Relaxed structures: Ti6RuAlC4

In Ti6RuAlC4, every Ti atom was replaced by Zr, Nb or Mo. Each began in the structure of Ti6RuAlC4, and the atoms and the lattice relaxed within its symmetry.

Zr6RuAlC4 (P-6m2), relaxed in PBEsol:
{"group": "P-6m2", "cell": {"a": 3.282, "c": 19.312}, "sites": [["Al", "1a", 0, 0, 0], ["C", "2h", "1/3", "2/3", 0.1848], ["C", "2i", "2/3", "1/3", 0.3296], ["Ru", "1b", 0, 0, 0.5], ["Zr", "2g", 0, 0, 0.2573], ["Zr", "2h", "1/3", "2/3", 0.394], ["Zr", "2i", "2/3", "1/3", 0.1231]]}

Nb6RuAlC4 (P-6m2), relaxed in PBEsol:
{"group": "P-6m2", "cell": {"a": 3.095, "c": 18.787}, "sites": [["Al", "1a", 0, 0, 0], ["C", "2h", "1/3", "2/3", 0.1835], ["C", "2i", "2/3", "1/3", 0.3245], ["Nb", "2g", 0, 0, 0.2539], ["Nb", "2h", "1/3", "2/3", 0.3898], ["Nb", "2i", "2/3", "1/3", 0.1197], ["Ru", "1b", 0, 0, 0.5]]}

Mo6RuAlC4 (P-6m2), relaxed in PBEsol:
{"group": "P-6m2", "cell": {"a": 3.0, "c": 18.455}, "sites": [["Al", "1a", 0, 0, 0], ["C", "2h", "1/3", "2/3", 0.1817], ["C", "2i", "2/3", "1/3", 0.3231], ["Mo", "2g", 0, 0, 0.2537], ["Mo", "2h", "1/3", "2/3", 0.3843], ["Mo", "2i", "2/3", "1/3", 0.1184], ["Ru", "1b", 0, 0, 0.5]]}

Mo6RuAlC4 (P-6m2), held on the lattice of Ti6RuAlC4, relaxed in r2SCAN:
{"group": "P-6m2", "cell": {"a": 3.048, "c": 18.223}, "sites": [["Al", "1a", 0, 0, 0], ["C", "2h", "1/3", "2/3", 0.1809], ["C", "2i", "2/3", "1/3", 0.3234], ["Mo", "2g", 0, 0, 0.2536], ["Mo", "2h", "1/3", "2/3", 0.3842], ["Mo", "2i", "2/3", "1/3", 0.1176], ["Ru", "1b", 0, 0, 0.5]]}

Mo6RuAlC4 (P-6m2), held on the lattice of Ti6RuAlC4, relaxed in PBEsol:
{"group": "P-6m2", "cell": {"a": 3.026, "c": 18.117}, "sites": [["Al", "1a", 0, 0, 0], ["C", "2h", "1/3", "2/3", 0.1809], ["C", "2i", "2/3", "1/3", 0.323], ["Mo", "2g", 0, 0, 0.2532], ["Mo", "2h", "1/3", "2/3", 0.3842], ["Mo", "2i", "2/3", "1/3", 0.1177], ["Ru", "1b", 0, 0, 0.5]]}
